Relaxed structures: Na2ClBr

Biaxial strain was applied to Na2ClBr in the (10-10) plane. Positive strain is tensile. Indices refer to the conventional cell of the ordered crystal (R-3m). On the cubic axes of the simpler crystal in which Cl and Br aren't told apart, (10-10) is of the type {211}. The atoms and the rest of the lattice relaxed, so that the only stress is the imposed one.

Na2ClBr (R-3m), relaxed in PBE+D3(BJ) (SIESTA):
{"group": "R-3m", "cell": {"a": 4.07, "c": 19.935}, "sites": [["Br", "3b", 0, 0, 0.5], ["Cl", "3a", 0, 0, 0], ["Na", "6c", 0, 0, 0.2541]]}

Na2ClBr (R-3m), -1% biaxial strain in the (10-10) plane, relaxed in PBE (VASP):
{"group": "C2/m", "cell": {"a": 7.224, "b": 4.098, "c": 7.11, "beta": 109.62}, "sites": [["Br", "2d", 0, 0.5, 0.5], ["Cl", "2a", 0, 0, 0], ["Na", "4i", 0.2451, 0.5, 0.2373]]}

Na2ClBr (R-3m), -1% biaxial strain in the (10-10) plane, relaxed in PBE+D3(BJ) (SIESTA):
{"group": "C2/m", "cell": {"a": 7.106, "b": 4.029, "c": 6.98, "beta": 109.52}, "sites": [["Br", "2d", 0, 0.5, 0.5], ["Cl", "2a", 0, 0, 0], ["Na", "4i", 0.2458, 0.5, 0.2373]]}

Na2ClBr (R-3m), +1% biaxial strain in the (10-10) plane, relaxed in PBE (VASP):
{"group": "C2/m", "cell": {"a": 7.118, "b": 4.181, "c": 7.239, "beta": 109.29}, "sites": [["Br", "2d", 0, 0.5, 0.5], ["Cl", "2a", 0, 0, 0], ["Na", "4i", 0.2465, 0.5, 0.2377]]}

Na2ClBr (R-3m), +1% biaxial strain in the (10-10) plane, relaxed in PBE+D3(BJ) (SIESTA):
{"group": "C2/m", "cell": {"a": 6.993, "b": 4.111, "c": 7.117, "beta": 109.43}, "sites": [["Br", "2d", 0, 0.5, 0.5], ["Cl", "2a", 0, 0, 0], ["Na", "4i", 0.2469, 0.5, 0.2378]]}

Na2ClBr (R-3m), +2% biaxial strain in the (10-10) plane, relaxed in PBE (VASP):
{"group": "C2/m", "cell": {"a": 7.066, "b": 4.222, "c": 7.303, "beta": 109.12}, "sites": [["Br", "2d", 0, 0.5, 0.5], ["Cl", "2a", 0, 0, 0], ["Na", "4i", 0.2472, 0.5, 0.2379]]}

Na2ClBr (R-3m), +2% biaxial strain in the (10-10) plane, relaxed in PBE+D3(BJ) (SIESTA):
{"group": "C2/m", "cell": {"a": 6.94, "b": 4.151, "c": 7.184, "beta": 109.37}, "sites": [["Br", "2d", 0, 0.5, 0.5], ["Cl", "2a", 0, 0, 0], ["Na", "4i", 0.2474, 0.5, 0.2381]]}

Na2ClBr (R-3m), +2% biaxial strain in the (10-10) plane, other dimensions held, relaxed in PBE (VASP):
{"group": "C2/m", "cell": {"a": 7.17, "b": 4.222, "c": 7.302, "beta": 109.1}, "sites": [["Br", "2d", 0, 0.5, 0.5], ["Cl", "2a", 0, 0, 0], ["Na", "4i", 0.2466, 0.5, 0.238]]}

Na2ClBr (R-3m), +2% biaxial strain in the (10-10) plane, other dimensions held, relaxed in PBE+D3(BJ) (SIESTA):
{"group": "C2/m", "cell": {"a": 7.05, "b": 4.151, "c": 7.174, "beta": 109.12}, "sites": [["Br", "2d", 0, 0.5, 0.5], ["Cl", "2a", 0, 0, 0], ["Na", "4i", 0.2476, 0.5, 0.2382]]}
